Tl2PdSe2 (Immm)

Tl2PdSe2 was derived from K2PdSe2 (Immm) by replacing K by Tl.

r2SCAN: meta-GGA DFT (VASP), gave the structure
PBEsol: plane-wave DFT (VASP), relaxed for itself
PET-OMAD-S: machine-learned potential, relaxed for itself
TASK: meta-GGA DFT (VASP), at the r2SCAN geometry

Computing times, on virtual CPUs of a shared Intel Xeon server
Method | k-points | One run
r2SCAN (VASP) | 12×12×12 | not given
r2SCAN (GPAW) | 12×12×12 | 19 min on 8 CPUs
PBEsol (VASP) | 12×12×12 | not given
TASK (VASP) | 12×12×12 | not given
PET-OMAD-S | n/a | under 1 s on 1 CPU
One run is the wall time to compute the 5-atom cell from scratch, at fixed geometry with those k-points, plus any analysis of its bands, orbitals and charges, which differs between methods.

Spin-orbit coupling is left out of the properties listed below, though the crystal holds Tl. TASK is a meta-GGA for band gaps, whose exchange depends strongly on the kinetic energy density, with LDA correlation. The density of states is a broadened average over interpolated bands, and can be 20% or more from the value at the Fermi level itself.

Orthorhombic, Immm (No. 71), with a = 3.721 Å, b = 7.575 Å, c = 9.473 Å
Tl 4i (0, 0, 0.301)
Se 4g (0, 0.219, 0)
Pd 2b (1/2, 0, 0)

Property | r2SCAN | PBEsol | PET-OMAD-S | TASK
Band gap (eV) | 0.00 | 0.00 | n/a | 0.24
Formation energy (eV/atom) | −0.436 | −0.330 | −0.343 | n/a
Volume per atom (Å³) | 26.70 | 25.10 | 25.15 | n/a
Bulk modulus (GPa) | n/a | n/a | 35 | n/a
Density of states at E_F (states/eV per atom) | 0.11 | 0.18 | n/a | n/a

It has no band gap in r2SCAN, and the states at the Fermi level are mainly Se p and Pd d.

At 0 K, PET-OMAD-S finds no imaginary vibration in a supercell of 40 atoms.